Relaxed structures: Y2HfGeO7

In Y2HfGeO7, every Ge atom was replaced by Si, Ti or Zr. Each began in the structure of Y2HfGeO7, and the atoms and the lattice relaxed within its symmetry.

Y2HfZrO7 (Cm), relaxed in PBEsol (GPAW):
{"group": "Cm", "cell": {"a": 6.874, "b": 9.383, "c": 5.525, "beta": 99.7}, "sites": [["Hf", "2a", 0.2605, 0, 0.3995], ["O", "2a", 0.0006, 0, 0.4993], ["O", "2a", 0.0556, 0.5, 0.2688], ["O", "2a", 0.4408, 0, 0.7322], ["O", "4b", 0.2325, 0.1754, 0.2007], ["O", "4b", 0.2673, 0.3263, 0.8], ["Y", "4b", 0.4993, 0.1913, 0.9997], ["Zr", "2a", 0.2442, 0.5, 0.5995]]}

Y2HfZrO7 (Cm), held on the lattice of Y2HfGeO7, relaxed in PBEsol (GPAW):
{"group": "Cm", "cell": {"a": 6.871, "b": 9.252, "c": 5.287, "beta": 101.17}, "sites": [["Hf", "2a", 0.2597, 0, 0.4032], ["O", "2a", 0.0005, 0, 0.4982], ["O", "2a", 0.0505, 0.5, 0.2617], ["O", "2a", 0.4457, 0, 0.74], ["O", "4b", 0.2405, 0.1821, 0.2128], ["O", "4b", 0.2597, 0.3204, 0.7885], ["Y", "4b", 0.4994, 0.1944, 0.9997], ["Zr", "2a", 0.2445, 0.5, 0.5947]]}
